Relaxed structures: Co2AuSn

In strained Co2AuSn, one Co atom in 16 (site 1 of 2) was replaced by Fe or Ga. All runs used one cell of 32 atoms, in which the atoms and the lattice normal to the strained plane relaxed.

Co2AuSn (Pmmm), under +1% of biaxial strain in the (100) plane ({110} on the underlying tetragonal axes), spin-polarized, relaxed in PBEsol:
{"group": "Pmmm", "cell": {"a": 3.556, "b": 3.956, "c": 4.033}, "sites": [["Au", "1g", 0, 0.5, 0.5], ["Co", "1d", 0.5, 0, 0.5], ["Co", "1f", 0.5, 0.5, 0], ["Sn", "1a", 0, 0, 0]]}

Co2AuSn (Pmmm), under +1% of biaxial strain in the (100) plane ({110} on the underlying tetragonal axes), spin-polarized, relaxed in r2SCAN (doubtful):
{"group": "Pmmm", "cell": {"a": 3.556, "b": 4.033, "c": 4.094}, "sites": [["Au", "1g", 0, 0.5, 0.5], ["Co", "1d", 0.5, 0, 0.5], ["Co", "1f", 0.5, 0.5, 0], ["Sn", "1a", 0, 0, 0]]}

Fe substituting for Co (site 1 of 2) in Co2AuSn (Pmmm), under +1% of biaxial strain in the (100) plane ({110} on the underlying tetragonal axes), 1 in 16, spin-polarized, relaxed in PBEsol:
{"group": "Fmmm", "cell": {"a": 8.066, "b": 14.223, "c": 15.861}, "sites": [["Au", "16k", 0.25, 0.1246, 0.25], ["Au", "16o", 0.2483, 0.1258, 0], ["Co", "4a", 0, 0, 0], ["Co", "8c", 0, 0.25, 0.25], ["Co", "8h", 0, 0.2482, 0.5], ["Co", "8i", 0, 0, 0.251], ["Co", "16j", 0.25, 0.25, 0.1249], ["Co", "16n", 0.2456, 0, 0.3758], ["Fe", "4b", 0, 0, 0.5], ["Sn", "16m", 0, 0.1247, 0.1253], ["Sn", "16m", 0, 0.1275, 0.3737]]}

Fe substituting for Co (site 1 of 2) in Co2AuSn (Pmmm), under +1% of biaxial strain in the (100) plane ({110} on the underlying tetragonal axes), 1 in 16, spin-polarized, relaxed in r2SCAN (doubtful):
{"group": "Fmmm", "cell": {"a": 8.066, "b": 14.223, "c": 16.808}, "sites": [["Au", "16k", 0.25, 0.1161, 0.25], ["Au", "16o", 0.247, 0.1333, 0.5], ["Co", "4a", 0, 0, 0], ["Co", "8c", 0, 0.25, 0.25], ["Co", "8h", 0, 0.2473, 0], ["Co", "8i", 0, 0, 0.2508], ["Co", "16j", 0.25, 0.25, 0.1364], ["Co", "16n", 0.2415, 0, 0.387], ["Fe", "4b", 0, 0, 0.5], ["Sn", "16m", 0, 0.123, 0.1253], ["Sn", "16m", 0, 0.1289, 0.3726]]}

Ga substituting for Co (site 1 of 2) in Co2AuSn (Pmmm), under +1% of biaxial strain in the (100) plane ({110} on the underlying tetragonal axes), 1 in 16, spin-polarized, relaxed in PBEsol:
{"group": "Fmmm", "cell": {"a": 8.066, "b": 14.223, "c": 15.977}, "sites": [["Au", "16k", 0.25, 0.1234, 0.25], ["Au", "16o", 0.2492, 0.128, 0], ["Co", "4a", 0, 0, 0], ["Co", "8c", 0, 0.25, 0.25], ["Co", "8h", 0, 0.2497, 0], ["Co", "8i", 0, 0, 0.2533], ["Co", "16j", 0.25, 0.25, 0.1261], ["Co", "16n", 0.2329, 0, 0.3776], ["Ga", "4b", 0, 0, 0.5], ["Sn", "16m", 0, 0.1219, 0.1261], ["Sn", "16m", 0, 0.1337, 0.3705]]}
